Crystal record: CuPdNiGa (F-43m)

This crystal was modelled from MnPtNiGa (F-43m; itself made from Ni2MnGa by substitution) by replacing Mn by Cu, then replacing Pt by Pd.

How was it computed?
The geometry is from PBE (Quantum ESPRESSO, 50 Ry cutoff) under symmetry constraints. Values from the machine-learned potential SevenNet-l3i5 follow a separate relaxation.

Computing times, on virtual CPUs of a shared server
Method | k-points | One run
PBE (Quantum ESPRESSO) | 11×11×11 | 2.2 min on 2 CPUs
SevenNet-l3i5 | n/a | under 1 s on 1 CPU
One run is the wall time to compute the 4-atom cell from scratch, at fixed geometry with those k-points, plus any analysis of its bands, orbitals and charges, which differs between methods.

A machine-learned potential finds that this structure, once disturbed, distorts and gains at least 26 meV per atom. The density of states is a broadened average over interpolated bands, and can be 20% or more from the value at the Fermi level itself. The properties listed below are for a state with no moment on Ni. The Fermi velocity is from interpolated bands, which at times puts it 10 to 20% too low.

Where are the atoms?
Cubic, F-43m (No. 216), with a = 5.933 Å
Cu 4b (0, 0, 1/2)
Ni 4c (1/4, 1/4, 1/4)
Ga 4a (0, 0, 0)
Pd 4d (1/4, 1/4, 3/4)

What does the calculation predict?
Formation energy (eV/atom): PBE gives −0.315, SevenNet-l3i5 gives −0.327
Volume per atom (Å³): PBE gives 13.05, SevenNet-l3i5 gives 13.08
Density of states at E_F (states/eV per atom): PBE gives 0.54
Mean Fermi velocity (10⁵ m/s): PBE gives 5.5

It has no band gap in PBE.

What is known of its stability?
At 0 K, SevenNet-l3i5 finds almost no stiffness against one strain.